Computed properties of ZnHgAs2P2 (P2221)

This crystal was built from CdAsP (I212121) by replacing Cd by Zn, then making a 2 + 2 superlattice of Zn and Hg (100) planes (on the ordered crystal's own axes).

How was it computed?
r2SCAN: meta-GGA DFT (VASP), gave the structure
HSE06: hybrid DFT (VASP), at the r2SCAN geometry
PBEsol: plane-wave DFT (VASP), relaxed for itself
PET-OMAD-S: machine-learned potential, relaxed for itself

Computing times, on virtual CPUs of a shared AMD EPYC server
Method | k-points | One run
r2SCAN (VASP) | 5×3×3 | not given
r2SCAN (GPAW) | 5×3×3 | 4.7 min on 4 CPUs
PBEsol (VASP) | 5×3×3 | not given
HSE06 (VASP) | 8×4×4 | not given
PET-OMAD-S | n/a | under 1 s on 1 CPU
One run is the wall time to compute the 12-atom cell from scratch, at fixed geometry with those k-points, plus any analysis of its bands, orbitals and charges, which differs between methods. HSE06 (VASP) takes its exact exchange from every second k-point along each axis.

A machine-learned potential finds that this structure, once disturbed, distorts and gains at least 8 meV per atom. Spin-orbit coupling is left out of the properties listed below, though the crystal holds Hg. The formation energy's elemental references include orthorhombic P.

Where are the atoms?
{"space_group": "P2221 (No. 17)", "abc_angstrom": [4.472, 7.457, 7.953], "angles": [90, 90, 90], "sites": [["P", "4e", 0.261, 0.7671, 0.0735], ["As", "2c", 0, 0.0379, 0.75], ["As", "2d", 0.5, 0.5673, 0.25], ["Hg", "2b", 0.9026, 0.5, 0], ["Zn", "2a", 0.6221, 0, 0]]}

Zn has 2 As at 2.62 and 2 P at 2.44 Å; Hg has 2 As at 2.73 and 2 P at 2.62 Å.

What does the calculation predict?
Property | Method and value
Band gap (eV) | r2SCAN gives 0.00, HSE06 gives 0.34, PBEsol gives 0.00
Formation energy (eV/atom) | r2SCAN gives −0.041, PBEsol gives −0.001, PET-OMAD-S gives 0.001
Volume per atom (Å³) | r2SCAN gives 22.10, PBEsol gives 21.44, PET-OMAD-S gives 21.40

It has no band gap in r2SCAN.

What is known of its stability?
At 0 K, PET-OMAD-S finds a vibration that is very soft or unstable.